Computed properties of NaAlTe2 (Amm2)

This crystal was modelled from LiAlTe2 (Amm2; itself made from SnSe by substitution) by replacing Li by Na.

Method
Structure relaxed by PBE+D3(BJ) in the program Quantum ESPRESSO. Relaxed separately: r2SCAN+D3(BJ)-ATM (our DFT code) and LDA (our DFT code).

Computing times, on virtual CPUs of a shared Intel Xeon (Granite Rapids) server
Method | k-points | One run
PBE+D3(BJ) (Quantum ESPRESSO) | 10×10×10 | not given
LDA (our DFT code) | 10×10×10 | 76 s on 1 CPU
r2SCAN+D3(BJ)-ATM (our DFT code) | 10×10×10 | 2 min on 1 CPU
One run is the wall time to compute the 4-atom cell from scratch, at fixed geometry with those k-points, plus any analysis of its bands, orbitals and charges, which differs between methods.

An atom moved by 1.4 Å as the cell relaxed, so its bonds may not be those that it was built with. The density of states is a broadened average over interpolated bands, and can be 20% or more from the value at the Fermi level itself. The Fermi velocity is from interpolated bands, which at times puts it 10 to 20% too low.

Structure
Orthorhombic, Amm2 (No. 38), with a = 3.881 Å, b = 3.846 Å, c = 14.814 Å
Na 2b (1/2, 0, 0.9212)
Al 2a (0, 0, 0.1537)
Te 2a (0, 0, 0.3269), 2b (1/2, 0, 0.5982)

Properties
Property | Method and value
Formation energy (eV/atom) | PBE+D3(BJ) gives −0.433, r2SCAN+D3(BJ)-ATM gives −0.558, LDA gives −0.458
Volume per atom (Å³) | PBE+D3(BJ) gives 27.64, r2SCAN+D3(BJ)-ATM gives 28.17, LDA gives 27.07
Density of states at E_F (states/eV per atom) | PBE+D3(BJ) gives 0.39, r2SCAN+D3(BJ)-ATM gives 0.39, LDA gives 0.38
Mean Fermi velocity (10⁵ m/s) | PBE+D3(BJ) gives 6.3, r2SCAN+D3(BJ)-ATM gives 6.1, LDA gives 6.4

It has no band gap in PBE+D3(BJ), and the states at the Fermi level are mainly Te p. Local-orbital PBE+D3 in the program CP2K has no result, as it failed a test of convergence.

Experiment
A sample of this composition has been made, with a cell that fits I4/mcm (quoted by Elbaa et al., 2026).